Relaxed structures: Mo3ReS5Se3

A uniaxial stress strained Mo3ReS5Se3 along [1-100]. Positive strain is tensile. The atoms and the rest of the lattice relaxed, so that the only stress is the imposed one.

Mo3ReS5Se3 (P3m1), +1% uniaxial strain along [1-100], spin-polarized, relaxed in PBE+D3(BJ):
{"group": "Cm", "cell": {"a": 5.617, "b": 3.202, "c": 24.397, "beta": 90.0}, "sites": [["Mo", "2a", 0.3336, 0, 0.8766], ["Mo", "2a", 0.3336, 0, 0.3697], ["Mo", "2a", 0.4999, 0.5, 0.6234], ["Re", "2a", 0.0002, 0, 0.1278], ["S", "2a", 0.001, 0, 0.3065], ["S", "2a", 0.001, 0, 0.4329], ["S", "2a", 0.0011, 0, 0.814], ["S", "2a", 0.3319, 0, 0.0663], ["S", "2a", 0.3319, 0, 0.1892], ["Se", "2a", 0.001, 0, 0.9466], ["Se", "2a", 0.3323, 0, 0.554], ["Se", "2a", 0.3324, 0, 0.6929]]}

Mo3ReS5Se3 (P3m1), +2% uniaxial strain along [1-100], spin-polarized, relaxed in PBE+D3(BJ):
{"group": "Cm", "cell": {"a": 5.673, "b": 3.194, "c": 24.362, "beta": 90.0}, "sites": [["Mo", "2a", 0.3341, 0, 0.8766], ["Mo", "2a", 0.3341, 0, 0.3697], ["Mo", "2a", 0.4999, 0.5, 0.6234], ["Re", "2a", 0.4998, 0.5, 0.1278], ["S", "2a", 0.0021, 0, 0.3066], ["S", "2a", 0.0022, 0, 0.4328], ["S", "2a", 0.0023, 0, 0.8141], ["S", "2a", 0.33, 0, 0.1889], ["S", "2a", 0.33, 0, 0.0666], ["Se", "2a", 0.0022, 0, 0.9465], ["Se", "2a", 0.3315, 0, 0.5541], ["Se", "2a", 0.3316, 0, 0.6928]]}

Mo3ReS5Se3 (P3m1), +3% uniaxial strain along [1-100], spin-polarized, relaxed in PBE+D3(BJ):
{"group": "Cm", "cell": {"a": 5.728, "b": 3.187, "c": 24.329, "beta": 90.0}, "sites": [["Mo", "2a", 0.3345, 0, 0.8766], ["Mo", "2a", 0.3346, 0, 0.3697], ["Mo", "2a", 0.4998, 0.5, 0.6234], ["Re", "2a", 0.4995, 0.5, 0.1278], ["S", "2a", 0.0032, 0, 0.3067], ["S", "2a", 0.0032, 0, 0.4327], ["S", "2a", 0.0035, 0, 0.8141], ["S", "2a", 0.3284, 0, 0.1886], ["S", "2a", 0.3285, 0, 0.067], ["Se", "2a", 0.0033, 0, 0.9464], ["Se", "2a", 0.3306, 0, 0.5542], ["Se", "2a", 0.3307, 0, 0.6927]]}

Mo3ReS5Se3 (P3m1), +3% uniaxial strain along [1-100], other dimensions held, spin-polarized, relaxed in PBE+D3(BJ):
{"group": "Cm", "cell": {"a": 5.728, "b": 3.211, "c": 24.428, "beta": 90.0}, "sites": [["Mo", "2a", 0.3343, 0, 0.1234], ["Mo", "2a", 0.3344, 0, 0.6303], ["Mo", "2a", 0.4998, 0.5, 0.3765], ["Re", "2a", 0.4996, 0.5, 0.8722], ["S", "2a", 0.0026, 0, 0.6929], ["S", "2a", 0.0026, 0, 0.5676], ["S", "2a", 0.0028, 0, 0.1855], ["S", "2a", 0.3293, 0, 0.8119], ["S", "2a", 0.3293, 0, 0.9325], ["Se", "2a", 0.0027, 0, 0.0541], ["Se", "2a", 0.3312, 0, 0.4453], ["Se", "2a", 0.3312, 0, 0.3077]]}
